Orthorhombic Ta5VSe4 from first principles

This crystal was built from Nb3Se2 (I4/mmm) by replacing Nb by Ta, then replacing 16.7% of the Ta by V in an ordered pattern.

How was it computed?
Structure relaxed by r2SCAN+rVV10 in a DFT program. Also run on that structure: the hybrid HISS. Relaxed separately: rVV10.

Computing times, on virtual CPUs of a shared Intel Xeon server
Method | k-points | One run
r2SCAN+rVV10 | 6×6×6 | 81 s on 1 CPU
rVV10 | 6×6×6 | 84 s on 1 CPU
HISS | 6×6×6 | 95 s on 8 CPUs
PBEsol+DMFT (w2dynamics) | 8×8×8 | not given
One run is the wall time to compute the 10-atom cell from scratch, at fixed geometry with those k-points, plus any analysis of its bands, orbitals and charges, which differs between methods. DMFT's k-points and times are for primitive cells, which can have fewer atoms, and one run covers its bands and all the iterations of its loop.

HISS tends to make a metal's bands too wide and its moments too large, so a GGA is often nearer to measurement. HISS is a doubly range-separated hybrid on PBE, with exact exchange only at middle range. The density of states is a broadened average over interpolated bands, and can be 20% or more from the value at the Fermi level itself.

Where are the atoms?
The crystal is orthorhombic (Cmmm). Its primitive cell in POSCAR format:
Ta5VSe4
1.0
-3.3485 3.3485 0
-3.3485 -3.3485 0
1.6742 1.6742 8.3838
Se V Ta
4 1 5
Direct
0 0.1626 0.3251
0.5 0.6665 0.333
0.5 0.3335 0.667
0 0.8374 0.6749
0 0 0
0.5 0.5 0
0 0.4099 0.8197
0.5 0.9098 0.8197
0.5 0.0902 0.1803
0 0.5901 0.1803

What does the calculation predict?
Formation energy (eV/atom): r2SCAN+rVV10 gives −0.581, rVV10 gives −0.418
Volume per atom (Å³): r2SCAN+rVV10 gives 18.80, rVV10 gives 19.67
Bulk modulus (GPa): rVV10 gives 77
Density of states within 0.4 eV of E_F (states/eV per atom): r2SCAN+rVV10 gives 0.49, HISS gives 0.35, rVV10 gives 0.55
Shear modulus (GPa): rVV10 gives 38

It has no band gap in r2SCAN+rVV10, and the states at the Fermi level are mainly Ta d and V d. It has none in HISS either. With 8×8×8 k-points in place of 6×6×6, r2SCAN+rVV10 gives a density of states within 0.4 eV of E_F of 0.44 states/eV per atom. Dynamical mean-field theory (PBEsol+DMFT in w2dynamics; U = 4.9 eV and J = 0.64 eV on V d; a static U of 3 eV on Se p) describes the paramagnet at 600 K. Such results depend on U and J, and some true Mott insulators stay metals. The paramagnet is a Fermi liquid. It has a mass enhancement of 1.1 and no large unscreened d moment.

What is known of its stability?
At 0 K, r2SCAN+rVV10 finds no imaginary vibration at the zone centre.